Relaxed structures: CoPt6Sn

Biaxial strain was applied to CoPt6Sn in the (001) plane. Positive strain is tensile. The atoms and the rest of the lattice relaxed, so that the only stress is the imposed one.

CoPt6Sn (P4/mmm), spin-polarized, relaxed in N12 (VASP):
{"group": "P4/mmm", "cell": {"a": 3.929, "c": 7.886}, "sites": [["Co", "1a", 0, 0, 0], ["Pt", "1c", 0.5, 0.5, 0], ["Pt", "1d", 0.5, 0.5, 0.5], ["Pt", "4i", 0, 0.5, 0.2372], ["Sn", "1b", 0, 0, 0.5]]}

CoPt6Sn (P4/mmm), spin-polarized, relaxed in AM05 (Quantum ESPRESSO):
{"group": "P4/mmm", "cell": {"a": 3.911, "c": 7.852}, "sites": [["Co", "1a", 0, 0, 0], ["Pt", "1c", 0.5, 0.5, 0], ["Pt", "1d", 0.5, 0.5, 0.5], ["Pt", "4i", 0, 0.5, 0.237], ["Sn", "1b", 0, 0, 0.5]]}

CoPt6Sn (P4/mmm), -1% biaxial strain in the (001) plane, spin-polarized, relaxed in PBEsol (VASP) (doubtful):
{"group": "P4/mmm", "cell": {"a": 3.878, "c": 7.983}, "sites": [["Co", "1a", 0, 0, 0], ["Pt", "1c", 0.5, 0.5, 0], ["Pt", "1d", 0.5, 0.5, 0.5], ["Pt", "4i", 0, 0.5, 0.2365], ["Sn", "1b", 0, 0, 0.5]]}

CoPt6Sn (P4/mmm), -1% biaxial strain in the (001) plane, spin-polarized, relaxed in N12 (VASP):
{"group": "P4/mmm", "cell": {"a": 3.89, "c": 7.993}, "sites": [["Co", "1a", 0, 0, 0], ["Pt", "1c", 0.5, 0.5, 0], ["Pt", "1d", 0.5, 0.5, 0.5], ["Pt", "4i", 0, 0.5, 0.2369], ["Sn", "1b", 0, 0, 0.5]]}

CoPt6Sn (P4/mmm), -1% biaxial strain in the (001) plane, spin-polarized, relaxed in r2SCAN (VASP):
{"group": "P4/mmm", "cell": {"a": 3.913, "c": 8.031}, "sites": [["Co", "1a", 0, 0, 0], ["Pt", "1c", 0.5, 0.5, 0], ["Pt", "1d", 0.5, 0.5, 0.5], ["Pt", "4i", 0, 0.5, 0.238], ["Sn", "1b", 0, 0, 0.5]]}

CoPt6Sn (P4/mmm), +1% biaxial strain in the (001) plane, spin-polarized, relaxed in PBEsol (VASP) (doubtful):
{"group": "P4/mmm", "cell": {"a": 3.957, "c": 7.773}, "sites": [["Co", "1a", 0, 0, 0], ["Pt", "1c", 0.5, 0.5, 0], ["Pt", "1d", 0.5, 0.5, 0.5], ["Pt", "4i", 0, 0.5, 0.2371], ["Sn", "1b", 0, 0, 0.5]]}

CoPt6Sn (P4/mmm), +1% biaxial strain in the (001) plane, spin-polarized, relaxed in N12 (VASP):
{"group": "P4/mmm", "cell": {"a": 3.968, "c": 7.775}, "sites": [["Co", "1a", 0, 0, 0], ["Pt", "1c", 0.5, 0.5, 0], ["Pt", "1d", 0.5, 0.5, 0.5], ["Pt", "4i", 0, 0.5, 0.2376], ["Sn", "1b", 0, 0, 0.5]]}

CoPt6Sn (P4/mmm), +1% biaxial strain in the (001) plane, spin-polarized, relaxed in r2SCAN (VASP):
{"group": "P4/mmm", "cell": {"a": 3.992, "c": 7.827}, "sites": [["Co", "1a", 0, 0, 0], ["Pt", "1c", 0.5, 0.5, 0], ["Pt", "1d", 0.5, 0.5, 0.5], ["Pt", "4i", 0, 0.5, 0.2385], ["Sn", "1b", 0, 0, 0.5]]}

CoPt6Sn (P4/mmm), +2% biaxial strain in the (001) plane, spin-polarized, relaxed in PBEsol (VASP) (doubtful):
{"group": "P4/mmm", "cell": {"a": 3.996, "c": 7.668}, "sites": [["Co", "1a", 0, 0, 0], ["Pt", "1c", 0.5, 0.5, 0], ["Pt", "1d", 0.5, 0.5, 0.5], ["Pt", "4i", 0, 0.5, 0.2374], ["Sn", "1b", 0, 0, 0.5]]}

CoPt6Sn (P4/mmm), +2% biaxial strain in the (001) plane, spin-polarized, relaxed in N12 (VASP):
{"group": "P4/mmm", "cell": {"a": 4.008, "c": 7.665}, "sites": [["Co", "1a", 0, 0, 0], ["Pt", "1c", 0.5, 0.5, 0], ["Pt", "1d", 0.5, 0.5, 0.5], ["Pt", "4i", 0, 0.5, 0.238], ["Sn", "1b", 0, 0, 0.5]]}

CoPt6Sn (P4/mmm), +2% biaxial strain in the (001) plane, spin-polarized, relaxed in AM05 (Quantum ESPRESSO):
{"group": "P4/mmm", "cell": {"a": 3.989, "c": 7.645}, "sites": [["Co", "1a", 0, 0, 0], ["Pt", "1c", 0.5, 0.5, 0], ["Pt", "1d", 0.5, 0.5, 0.5], ["Pt", "4i", 0, 0.5, 0.2375], ["Sn", "1b", 0, 0, 0.5]]}

CoPt6Sn (P4/mmm), +2% biaxial strain in the (001) plane, spin-polarized, relaxed in r2SCAN (VASP):
{"group": "P4/mmm", "cell": {"a": 4.032, "c": 7.724}, "sites": [["Co", "1a", 0, 0, 0], ["Pt", "1c", 0.5, 0.5, 0], ["Pt", "1d", 0.5, 0.5, 0.5], ["Pt", "4i", 0, 0.5, 0.2388], ["Sn", "1b", 0, 0, 0.5]]}

CoPt6Sn (P4/mmm), +2% biaxial strain in the (001) plane, other dimensions held, spin-polarized, relaxed in PBEsol (VASP) (doubtful):
{"group": "P4/mmm", "cell": {"a": 3.996, "c": 7.88}, "sites": [["Co", "1a", 0, 0, 0], ["Pt", "1c", 0.5, 0.5, 0], ["Pt", "1d", 0.5, 0.5, 0.5], ["Pt", "4i", 0, 0.5, 0.2363], ["Sn", "1b", 0, 0, 0.5]]}

CoPt6Sn (P4/mmm), +2% biaxial strain in the (001) plane, other dimensions held, spin-polarized, relaxed in N12 (VASP):
{"group": "P4/mmm", "cell": {"a": 4.008, "c": 7.885}, "sites": [["Co", "1a", 0, 0, 0], ["Pt", "1c", 0.5, 0.5, 0], ["Pt", "1d", 0.5, 0.5, 0.5], ["Pt", "4i", 0, 0.5, 0.2369], ["Sn", "1b", 0, 0, 0.5]]}

CoPt6Sn (P4/mmm), +2% biaxial strain in the (001) plane, other dimensions held, spin-polarized, relaxed in r2SCAN (VASP):
{"group": "P4/mmm", "cell": {"a": 4.032, "c": 7.929}, "sites": [["Co", "1a", 0, 0, 0], ["Pt", "1c", 0.5, 0.5, 0], ["Pt", "1d", 0.5, 0.5, 0.5], ["Pt", "4i", 0, 0.5, 0.2379], ["Sn", "1b", 0, 0, 0.5]]}
